Computed properties of Ca2Ga3Al (Cm)

The starting structure is a calculated one from the Alexandria database (agm005637662).

Structure relaxed by r2SCAN in our DFT code. Relaxed separately: the hybrid HSE06 (our DFT code).

Computing times, on virtual CPUs of a shared AMD EPYC server
Method | k-points | One run
r2SCAN (our DFT code) | 10×10×7 | 2.5 min on 1 CPU
r2SCAN-L (VASP) | 10×10×7 | not given
r2SCAN+D3(BJ) (our DFT code) | 10×10×7 | 94 s on 1 CPU
HSE06 (our DFT code) | 8×8×6 | 82 s on 6 CPUs
One run is the wall time to compute the 6-atom cell from scratch, at fixed geometry with those k-points, plus any analysis of its bands, orbitals and charges, which differs between methods.

The plasma energy is the unscreened one, from the bands' slopes on the Fermi surface, which was sampled on a fine grid of its own, and not on the k-mesh. It is not the plasmon's energy, which is shifted by transitions between bands. Among metals that have been measured, Drude fits to optical data mostly come within 10% of such values for simple and noble metals. They are up to about 40% lower for transition metals and their compounds, and lower still for strongly correlated ones. The mean over directions is a root mean square. The resistivity is only the part that phonons cause in a perfect, ordered crystal, by the Boltzmann equation with harmonic phonons and no thermal expansion. In tests, half of 74 compounds measured 1.1 to 2 times r2SCAN's value, or 1.2 to 2.1 times PBEsol's, in part from their defects. A quarter measured more, carbides often several times as much, and a few about a third less than was computed. The mean over directions is the inverse of the mean conductivity, and is near a polycrystal's value. HSE06 tends to make a metal's bands too wide and its moments too large, so a GGA is often nearer to measurement.

The crystal is monoclinic (Cm). Its primitive cell in extended XYZ format, in Å:
6
Lattice="5.2789 -2.2609 -0.038 5.2789 2.2609 -0.038 -5.0509 0 5.3851" pbc="T T T"
Al 0.027 0 3.231
Ca 5.497 0 5.3
Ca 7.548 0 2.117
Ga 4.371 0 2.221
Ga 2.442 0 4.268
Ga -1.849 0 5.249

At 0 K, r2SCAN finds no imaginary vibration in a supercell of 108 atoms.

Property | Method and value
Formation energy (eV/atom) | r2SCAN gives −0.525, HSE06 gives −0.477
Volume per atom (Å³) | r2SCAN gives 21.28, HSE06 gives 21.63
Resistivity from phonons at 300 K (mean over directions), in μΩ cm | r2SCAN gives 33.4
Drude plasma energy (mean over directions), in eV | r2SCAN gives 3.27

It has no band gap in r2SCAN. It has none in HSE06 either.